Trigonal LiScTe2 from first principles

LiScTe2 was built from AgSbTe2 (R-3m) by replacing Ag by Li, then replacing Sb by Sc.

How was it computed?
We optimised the atoms and lattice with plane-wave PBEsol in VASP, keeping the symmetry. We then ran r2SCAN (GPAW) and PW91 (GPAW) on the result. For comparison we relaxed it with the machine-learned potential PET-OMat-S.

Computing times, on virtual CPUs of a shared server
Method | k-points | One run
PBEsol (VASP) | 10×10×10 | not given
PW91 (GPAW) | 10×10×10 | 3.4 min on 2 CPUs
r2SCAN (GPAW) | 10×10×10 | 23 min on 2 CPUs
PET-OMat-S | n/a | under 1 s on 1 CPU
One run is the wall time to compute the 4-atom cell from scratch, at fixed geometry with those k-points, plus any analysis of its bands, orbitals and charges, which differs between methods.

Spin-orbit coupling is left out of the properties listed below, though the crystal holds Te.

Where are the atoms?
The crystal is trigonal (R-3m). Its primitive cell in POSCAR format:
LiScTe2
1.0
-2.0495 3.5498 0
2.0495 3.5498 0
-2.0495 -1.1833 -6.868
Li Sc Te
1 1 2
Direct
0.5 0 0.5
0 0 0
0.2514 0.4972 0.2458
0.7486 0.5028 0.7542

Li has 6 Te at 2.94 Å; Sc has 6 Te at 2.91 Å.

What is known of its stability?
At 0 K, PBEsol finds no imaginary vibration at the zone centre.

What does the calculation predict?
Property | Method and value
Band gap (eV) | PBEsol gives 0.32, r2SCAN gives 0.70, PW91 gives 0.39
Formation energy (eV/atom) | PBEsol gives −1.186, PET-OMat-S gives −1.185
Volume per atom (Å³) | PBEsol gives 24.98, PET-OMat-S gives 26.18
Bulk modulus (GPa) | PET-OMat-S gives 35
Harmonic-mean electron mass (m_e) | PW91 gives 0.479
Harmonic-mean hole mass (m_e) | PW91 gives 0.27
Highest TO phonon at Γ (cm⁻¹) | PBEsol gives 264, PET-OMat-S gives 258

In PBEsol the gap is indirect; the valence edge is mainly Te p; the conduction edge is mainly Sc d.